Relaxed structures: SrFeO3

In SrFeO3, one Sr atom in 8 was replaced by K or Nb. All runs used one cell of 40 atoms, in which the atoms and the lattice relaxed.

K substituting for Sr in SrFeO3 (Pm-3m), 1 in 8, spin-polarized, relaxed in r2SCAN:
{"group": "Pm-3m", "cell": {"a": 7.639}, "sites": [["Fe", "8g", 0.2489, 0.2489, 0.2489], ["K", "1a", 0, 0, 0], ["O", "12i", 0, 0.2542, 0.2542], ["O", "12j", 0.2505, 0.2505, 0.5], ["Sr", "1b", 0.5, 0.5, 0.5], ["Sr", "3c", 0, 0.5, 0.5], ["Sr", "3d", 0, 0, 0.5]]}

K substituting for Sr in SrFeO3 (Pm-3m), 1 in 8, spin-polarized, relaxed in PBEsol:
{"group": "Pm-3m", "cell": {"a": 7.543}, "sites": [["Fe", "8g", 0.2488, 0.2488, 0.2488], ["K", "1a", 0, 0, 0], ["O", "12i", 0, 0.2541, 0.2541], ["O", "12j", 0.2506, 0.2506, 0.5], ["Sr", "1b", 0.5, 0.5, 0.5], ["Sr", "3c", 0, 0.5, 0.5], ["Sr", "3d", 0, 0, 0.5]]}

K substituting for Sr in SrFeO3 (Pm-3m), 1 in 8, spin-polarized, relaxed in r2SCAN+rVV10:
{"group": "Pm-3m", "cell": {"a": 7.614}, "sites": [["Fe", "8g", 0.249, 0.249, 0.249], ["K", "1a", 0, 0, 0], ["O", "12i", 0, 0.2541, 0.2541], ["O", "12j", 0.2505, 0.2505, 0.5], ["Sr", "1b", 0.5, 0.5, 0.5], ["Sr", "3c", 0, 0.5, 0.5], ["Sr", "3d", 0, 0, 0.5]]}

K substituting for Sr in SrFeO3 (Pm-3m), 1 in 8, spin-polarized, relaxed in HSE06:
{"group": "Pm-3m", "cell": {"a": 7.651}, "sites": [["Fe", "8g", 0.249, 0.249, 0.249], ["K", "1a", 0, 0, 0], ["O", "12i", 0, 0.2546, 0.2546], ["O", "12j", 0.2507, 0.2507, 0.5], ["Sr", "1b", 0.5, 0.5, 0.5], ["Sr", "3c", 0, 0.5, 0.5], ["Sr", "3d", 0, 0, 0.5]]}

Nb substituting for Sr in SrFeO3 (Pm-3m), 1 in 8, spin-polarized, relaxed in r2SCAN:
40
Lattice="7.6898 -0.0119 0 -0.0119 7.6975 0 0 0 7.7467" pbc="T T T"
O 0.944 1.057 0.006
O 5.813 2.222 0.006
Sr 0.036 3.746 0.006
Sr 3.919 3.85 0.006
O 5.747 5.609 0.006
O 1.789 6.166 0.006
Nb 7.609 7.201 0.006
Sr 3.89 7.679 0.006
O 6.179 0.021 1.439
O 3.789 1.807 1.734
O 1.992 3.813 1.658
O 0.006 5.831 1.651
Fe 5.797 1.951 1.906
Fe 5.748 5.76 1.947
Fe 1.88 1.9 2.018
Fe 1.947 5.794 1.964
O 3.868 5.903 1.965
O 5.702 3.889 2.137
O 1.882 0.021 2.237
O 0.007 2.116 2.191
Sr 3.773 0.029 3.879
Sr 7.656 0.091 3.879
O 5.601 1.689 3.879
O 2.087 2.157 3.879
Sr 3.847 3.86 3.879
Sr 7.654 3.889 3.879
O 1.835 5.551 3.879
O 5.868 6.035 3.879
O 1.882 0.021 5.522
O 0.007 2.116 5.567
O 5.702 3.889 5.622
Fe 1.88 1.9 5.74
Fe 1.947 5.794 5.795
Fe 5.748 5.76 5.812
O 3.868 5.903 5.794
Fe 5.797 1.951 5.853
O 3.789 1.807 6.025
O 1.992 3.813 6.101
O 0.006 5.831 6.108
O 6.179 0.021 6.319

Nb substituting for Sr in SrFeO3 (Pm-3m), 1 in 8, spin-polarized, relaxed in PBEsol:
40
Lattice="7.54 -0.0248 0 -0.0248 7.5853 0 0 0 7.5838" pbc="T T T"
Sr 3.829 -0.012 0.006
O 1.116 1.167 0.006
O 5.694 2.137 0.006
Sr 0.027 3.7 0.006
Sr 3.831 3.797 0.006
O 5.645 5.55 0.006
O 1.764 6.04 0.006
Nb -0.014 7.146 0.006
O 6.076 0.006 1.447
O 0.007 5.735 1.607
O 3.724 1.776 1.729
O 1.945 3.782 1.681
Fe 5.664 1.935 1.874
Fe 1.907 5.691 1.938
Fe 5.629 5.672 1.906
O 3.778 5.804 1.932
Fe 1.813 1.853 1.951
O 7.509 2.063 2.121
O 5.566 3.82 2.073
O 1.777 7.556 2.137
Sr 3.684 0.019 3.798
Sr 7.487 0.078 3.798
O 5.485 1.685 3.798
O 1.992 2.054 3.798
Sr 3.741 3.774 3.798
Sr 7.494 3.825 3.798
O 1.804 5.493 3.798
O 5.738 5.897 3.798
O 7.509 2.063 5.475
O 5.566 3.82 5.523
O 1.777 7.556 5.458
Fe 1.813 1.853 5.644
Fe 5.664 1.935 5.721
Fe 1.907 5.691 5.658
Fe 5.629 5.672 5.69
O 3.778 5.804 5.664
O 3.724 1.776 5.866
O 1.945 3.782 5.914
O 0.007 5.735 5.988
O 6.076 0.006 6.149

Nb substituting for Sr in SrFeO3 (Pm-3m), 1 in 8, spin-polarized, relaxed in r2SCAN+rVV10:
40
Lattice="7.6628 -0.0114 0 -0.0115 7.6791 0 0 0 7.7063" pbc="T T T"
O 0.987 1.089 0.006
O 5.79 2.216 0.006
Sr 0.031 3.742 0.006
Sr 3.903 3.841 0.006
O 5.718 5.599 0.006
O 1.792 6.153 0.006
Nb 7.603 7.206 0.006
Sr 3.874 7.66 0.006
O 6.179 0.028 1.428
O 0.007 5.809 1.638
O 3.764 1.797 1.724
O 1.986 3.809 1.654
Fe 5.774 1.948 1.899
Fe 5.731 5.748 1.936
Fe 1.867 1.892 1.996
Fe 1.94 5.774 1.953
O 3.854 5.893 1.958
O 5.678 3.872 2.128
O 1.859 0.012 2.214
O 0.013 2.114 2.181
Sr 3.749 0.027 3.859
Sr 7.628 0.09 3.859
O 5.578 1.677 3.859
O 2.074 2.135 3.859
Sr 3.826 3.845 3.859
Sr 7.628 3.884 3.859
O 1.826 5.542 3.859
O 5.851 6.021 3.859
O 1.859 0.012 5.504
O 0.013 2.114 5.537
O 5.678 3.872 5.591
Fe 1.867 1.892 5.722
Fe 5.774 1.948 5.819
Fe 5.731 5.748 5.783
Fe 1.94 5.774 5.766
O 3.854 5.893 5.76
O 3.764 1.797 5.994
O 1.986 3.809 6.064
O 0.007 5.809 6.08
O 6.179 0.028 6.29
